Relaxed structures: NaBiTi2O6

One point defect at a time was put into NaBiTi2O6: Bi-on-Ti antisite (6-fold site); Bi vacancy. The perfect cell has 40 atoms. Its lattice was held, and the atoms relaxed.

A neutral Bi-on-Ti antisite (6-fold site) in NaBiTi2O6 (R3), 40-atom cell, spin-polarized, relaxed in r2SCAN:
{"group": "R3", "cell": {"a": 10.924, "c": 13.645}, "sites": [["Bi", "3a", 0, 0, 0.2115], ["Bi", "3a", 0, 0, 0.4861], ["Bi", "9b", 0.1664, 0.8212, 0.5505], ["Na", "3a", 0, 0, 0.7242], ["Na", "9b", 0.0148, 0.5082, 0.7267], ["O", "9b", 0.0061, 0.7899, 0.7484], ["O", "9b", 0.0127, 0.7273, 0.2397], ["O", "9b", 0.0474, 0.8472, 0.4241], ["O", "9b", 0.0547, 0.3778, 0.4295], ["O", "9b", 0.0687, 0.17, 0.918], ["O", "9b", 0.1223, 0.4472, 0.9258], ["O", "9b", 0.1607, 0.0996, 0.0879], ["O", "9b", 0.1674, 0.0299, 0.5905], ["Ti", "3a", 0, 0, 0.9835], ["Ti", "9b", 0.0026, 0.5, 0.4858], ["Ti", "9b", 0.0039, 0.4991, 0.9838]]}

A neutral Bi-on-Ti antisite (6-fold site) in NaBiTi2O6 (R3), 40-atom cell, spin-polarized, relaxed in PBEsol:
{"group": "R3", "cell": {"a": 10.892, "c": 13.569}, "sites": [["Bi", "3a", 0, 0, 0.2129], ["Bi", "3a", 0, 0, 0.4867], ["Bi", "9b", 0.1662, 0.8202, 0.5523], ["Na", "3a", 0, 0, 0.7264], ["Na", "9b", 0.0154, 0.508, 0.7283], ["O", "9b", 0.0069, 0.7891, 0.7462], ["O", "9b", 0.013, 0.7278, 0.2386], ["O", "9b", 0.0463, 0.8462, 0.424], ["O", "9b", 0.0551, 0.3776, 0.4292], ["O", "9b", 0.0694, 0.1704, 0.9171], ["O", "9b", 0.1238, 0.4481, 0.9257], ["O", "9b", 0.1609, 0.0986, 0.0863], ["O", "9b", 0.1677, 0.0282, 0.5914], ["Ti", "3a", 0, 0, 0.9838], ["Ti", "9b", 0.0022, 0.4999, 0.4854], ["Ti", "9b", 0.0043, 0.4994, 0.9845]]}

A neutral Bi vacancy in NaBiTi2O6 (R3), 40-atom cell, spin-polarized, relaxed in r2SCAN:
39
Lattice="-5.4621 -3.1536 4.5483 0 -6.3071 -4.5483 5.4621 -3.1536 4.5483" pbc="T T T"
Ti 2.832 -7.973 -2.078
Ti -0.016 -3.009 -2.082
O -1.163 -8.384 -1.343
O -1.209 -4.322 -1.316
O 2.34 -6.21 -1.249
Na -0.031 -6.344 -0.859
Ti -5.369 -9.489 0.043
Ti 0.086 -9.487 0.184
Ti 2.733 -4.677 0.307
O 3.946 -9.784 1.14
O -1.656 -9.649 1.113
O -4.759 -7.862 1.089
O 0.496 -7.887 1.108
O -1.767 -6.134 1.08
O 3.881 -5.922 1.142
O 1.158 -5.227 1.138
O -2.371 -3.198 1.104
O 1.136 -1.084 1.129
Bi 2.806 -7.983 1.647
Bi -0.028 -3.025 1.561
Bi -2.766 -7.906 1.795
Ti -2.868 -1.684 2.407
Ti 0.058 -6.276 2.473
O 2.298 -9.392 3.263
O -1.246 -7.464 3.294
O -3.837 -6.774 3.338
O -0.374 -4.688 3.292
O 1.477 -2.675 3.328
O 1.575 -6.821 3.352
O -3.911 -2.687 3.418
O -1.246 -11.448 3.521
O 5.093 -4.8 3.56
Na -0.028 -9.464 3.748
Na -2.69 -4.704 3.788
Na 2.732 -4.731 3.773
Ti 2.516 -7.897 4.783
O 1.21 -4.218 5.616
O 1.085 -8.35 5.685
O -2.422 -6.267 5.706

A neutral Bi vacancy in NaBiTi2O6 (R3), 40-atom cell, spin-polarized, relaxed in PBEsol:
39
Lattice="-5.4461 -3.1443 4.5229 0 -6.2886 -4.5229 5.4461 -3.1443 4.5229" pbc="T T T"
Ti 2.812 -7.949 -2.063
Ti -0.016 -3.012 -2.073
O -1.163 -8.373 -1.317
O -1.215 -4.299 -1.293
O 2.341 -6.195 -1.227
Na -0.034 -6.324 -0.887
Ti -5.362 -9.463 0.051
Ti 0.082 -9.46 0.173
Ti 2.732 -4.655 0.293
O -1.645 -9.642 1.113
O 0.477 -7.856 1.099
O -4.776 -7.837 1.105
O -1.745 -6.104 1.072
O 3.872 -5.896 1.139
O 1.149 -5.201 1.126
O -2.358 -3.189 1.1
O 1.149 -1.077 1.139
O 3.943 -9.78 1.16
Bi -0.029 -3.027 1.528
Bi 2.791 -7.955 1.61
Bi -2.759 -7.886 1.769
Ti 0.054 -6.259 2.442
Ti -2.848 -1.668 2.395
O 2.299 -9.364 3.256
O -1.247 -7.433 3.285
O -3.827 -6.757 3.332
O 1.564 -6.806 3.33
O -0.365 -4.67 3.274
O 1.472 -2.663 3.318
O -3.911 -2.655 3.412
O -1.259 -11.43 3.535
O 5.097 -4.789 3.552
Na -0.028 -9.445 3.7
Na -2.687 -4.68 3.735
Na 2.727 -4.72 3.73
Ti 2.518 -7.877 4.741
O 1.218 -4.196 5.59
O 1.092 -8.337 5.657
O -2.41 -6.244 5.681
